Crystal record: BiYO2Te (I4mm)

This crystal was built from BiInO2Se (I4mm; itself made from Bi2O2Se by substitution) by replacing Se by Te, then replacing In by Y.

How was it computed?
The DFT code relaxed the cell in LDA, with the DFT code's soft PAW datasets, plane waves to 420 eV, Gaussian smearing of 0.1 eV. That geometry also served for the hybrid HSE06. A copy was also relaxed with the machine-learned potential SevenNet-l3i5 and r2SCAN.

Computing times, on virtual CPUs of a shared Intel Xeon (Granite Rapids) server
Method | k-points | One run
LDA | 11×11×11 | 84 s on 1 CPU
r2SCAN | 11×11×11 | 83 s on 1 CPU
HSE06 | 6×6×6 | 2.1 min on 2 CPUs
SevenNet-l3i5 | n/a | under 1 s on 1 CPU
One run is the wall time to compute the 5-atom cell from scratch, at fixed geometry with those k-points, plus any analysis of its bands, orbitals and charges, which differs between methods.

Spin-orbit coupling is left out of the properties listed below, though the crystal holds Bi and Te. In LDA, the conduction edge lies off the points of symmetry and was only roughly located, which at times puts the electron mass 10% or more off. In LDA, the valence edge lies off the points of symmetry and was only roughly located, which at times puts the hole mass 10% or more off.

Where are the atoms?
The crystal is tetragonal (I4mm). Its primitive cell in extended XYZ format, in Å:
5
Lattice="0 -3.8879 0 -3.8879 0 0 1.9439 -1.9439 -6.1678" pbc="T T T"
O 0 -1.944 -3.035
O -1.944 -3.888 -3.035
Te 0 -3.888 -0.077
Y -1.944 -1.944 -1.941
Bi 0 -3.888 -4.247

Bi has 4 O at 2.29 Å.

What is known of its stability?
At 0 K, LDA finds no imaginary vibration at the zone centre.

What does the calculation predict?
Band gap (eV): LDA gives 0.92, HSE06 gives 1.65, r2SCAN gives 1.22
Formation energy (eV/atom): LDA gives −2.159, SevenNet-l3i5 gives −1.921, r2SCAN gives −2.109
Volume per atom (Å³): LDA gives 18.65, SevenNet-l3i5 gives 20.45, r2SCAN gives 19.70
Bulk modulus (GPa): SevenNet-l3i5 gives 64
Harmonic-mean electron mass (m_e): LDA gives 0.186, r2SCAN gives 0.223
Harmonic-mean hole mass (m_e): LDA gives 0.38, r2SCAN gives 0.42
Highest TO phonon at Γ (cm⁻¹): LDA gives 477, SevenNet-l3i5 gives 419

In LDA the gap is indirect; the valence edge is mainly Te p.